Relaxed structures: UAg2Tl2Se4

Films of UAg2Tl2Se4 with (010) faces were cut to different thicknesses. Each has the bulk's composition, and bare surfaces. The in-plane lattice was held at the bulk's, and all atoms relaxed.

UAg2Tl2Se4 (C2/m), spin-polarized, relaxed in PBEsol:
{"group": "C2/m", "cell": {"a": 14.562, "b": 4.171, "c": 9.369, "beta": 128.01}, "sites": [["Ag", "4i", 0.1903, 0.5, 0.368], ["Se", "4i", 0.072, 0, 0.3563], ["Se", "4i", 0.1516, 0.5, 0.0567], ["Tl", "4i", 0.1346, 0.5, 0.7049], ["U", "2a", 0, 0, 0]]}

The (010) surface of UAg2Tl2Se4 (C2/m), 4.2 Å film, spin-polarized, relaxed in PBEsol:
18
Lattice="11.48 0.0006 0 -0.3277 9.3633 0 0 0 15.0856" pbc="T T F"
Se 2.24 0.983 5.694
Se 8.913 8.381 5.694
U 0 0 6.835
Se 6.411 2.632 6.756
Tl 1.285 3.589 6.78
Tl 9.868 5.775 6.78
Se 4.741 6.732 6.756
Ag 8.49 1.158 6.857
Ag 2.663 8.206 6.857
Ag 8.567 3.524 8.229
Ag 2.586 5.84 8.229
Tl 4.291 1.093 8.306
Se 10.645 2.051 8.33
U 5.576 4.682 8.25
Se 0.507 7.313 8.33
Tl 6.861 8.271 8.306
Se 3.337 3.699 9.392
Se 7.816 5.665 9.392

The (010) surface of UAg2Tl2Se4 (C2/m), 6.3 Å film, spin-polarized, relaxed in PBEsol:
27
Lattice="11.48 0.0006 0 -0.3277 9.3633 0 0 0 17.1712" pbc="T T F"
Se 6.698 2.583 6.042
Se 4.455 6.781 6.042
Tl 1.226 3.516 6.361
Tl 9.926 5.848 6.361
Se 1.759 0.598 6.603
Se 9.393 8.766 6.603
Ag 8.946 1.87 7.009
Ag 2.206 7.494 7.009
U 5.576 4.682 7.398
U 0 0 8.586
Tl 3.893 0.779 8.586
Ag 6.55 1.955 8.586
Se 10.785 2.743 8.586
Se 3.266 3.794 8.586
Se 7.887 5.57 8.586
Se 0.367 6.621 8.586
Ag 4.603 7.409 8.586
Tl 7.259 8.585 8.586
U 5.576 4.682 9.773
Ag 8.946 1.87 10.163
Ag 2.206 7.494 10.163
Se 1.759 0.598 10.568
Se 9.393 8.766 10.568
Tl 1.226 3.516 10.81
Tl 9.926 5.848 10.81
Se 6.698 2.583 11.129
Se 4.455 6.781 11.129

The (010) surface of UAg2Tl2Se4 (C2/m), 8.3 Å film, spin-polarized, relaxed in PBEsol:
36
Lattice="11.48 0.0006 0 -0.3277 9.3633 0 0 0 19.2568" pbc="T T F"
Se 6.52 2.223 6.307
Se 4.633 7.141 6.307
Se 1.784 0.907 6.4
Se 9.368 8.457 6.4
Tl 1.495 3.857 6.74
Tl 9.657 5.506 6.74
Ag 8.899 1.464 6.774
Ag 2.253 7.9 6.774
U 5.576 4.682 6.97
U 0 0 8.232
Tl 4.294 0.845 8.233
Tl 6.858 8.519 8.233
Se 10.568 2.683 8.315
Se 0.584 6.681 8.315
Ag 7.547 2.86 8.749
Ag 3.605 6.504 8.749
Se 3.803 3.862 8.871
Se 7.349 5.502 8.871
Se 1.773 0.82 10.386
Se 9.38 8.544 10.386
Ag 9.509 1.823 10.508
Ag 1.643 7.541 10.508
Se 6.488 2 10.942
Se 4.664 7.364 10.942
Tl 1.282 3.837 11.024
U 5.576 4.682 11.025
Tl 9.871 5.527 11.024
U 0 0 12.287
Tl 4.081 0.824 12.516
Ag 8.157 3.218 12.483
Ag 2.996 6.146 12.483
Tl 7.071 8.539 12.516
Se 10.536 2.46 12.95
Se 3.792 3.775 12.857
Se 7.36 5.589 12.857
Se 0.616 6.904 12.95
